Relaxed structures: AuSn4InSb4

A uniaxial stress strained AuSn4InSb4 along [001]. Positive strain is tensile. Indices refer to the conventional cell of the ordered crystal (P2). The atoms and the rest of the lattice relaxed, so that the only stress is the imposed one.

AuSn4InSb4 (P2), -0.5% uniaxial strain along [001], relaxed in PBEsol:
{"group": "P2", "cell": {"a": 6.597, "b": 6.539, "c": 6.604, "beta": 112.08}, "sites": [["Au", "1a", 0, 0.015, 0], ["In", "1c", 0.5, 0.4955, 0], ["Sb", "2e", 0.0367, 0.6702, 0.7332], ["Sb", "2e", 0.2123, 0.1554, 0.7075], ["Sn", "2e", 0.2667, 0.3205, 0.2927], ["Sn", "2e", 0.4293, 0.8486, 0.2603]]}

AuSn4InSb4 (P2), -1% uniaxial strain along [001], relaxed in PBEsol:
{"group": "P2", "cell": {"a": 6.571, "b": 6.55, "c": 6.606, "beta": 112.02}, "sites": [["Au", "1a", 0, 0.9851, 0], ["In", "1b", 0, 0.5046, 0.5], ["Sb", "2e", 0.2662, 0.3307, 0.9636], ["Sb", "2e", 0.2921, 0.8449, 0.7879], ["Sn", "2e", 0.2594, 0.1504, 0.4295], ["Sn", "2e", 0.2924, 0.6792, 0.2669]]}

AuSn4InSb4 (P2), -1.5% uniaxial strain along [001], relaxed in PBEsol:
{"group": "P2", "cell": {"a": 6.538, "b": 6.564, "c": 6.614, "beta": 111.99}, "sites": [["Au", "1a", 0, 0.9852, 0], ["In", "1b", 0, 0.5044, 0.5], ["Sb", "2e", 0.2656, 0.3318, 0.9645], ["Sb", "2e", 0.2917, 0.8452, 0.7884], ["Sn", "2e", 0.2585, 0.1494, 0.4298], ["Sn", "2e", 0.2923, 0.6789, 0.2675]]}

AuSn4InSb4 (P2), -1.5% uniaxial strain along [001], other dimensions held, relaxed in PBEsol:
{"group": "P2", "cell": {"a": 6.538, "b": 6.528, "c": 6.576, "beta": 111.87}, "sites": [["Au", "1a", 0, 0.9847, 0], ["In", "1b", 0, 0.5046, 0.5], ["Sb", "2e", 0.2659, 0.3319, 0.9635], ["Sb", "2e", 0.2922, 0.8451, 0.7887], ["Sn", "2e", 0.2594, 0.15, 0.43], ["Sn", "2e", 0.2929, 0.6784, 0.269]]}
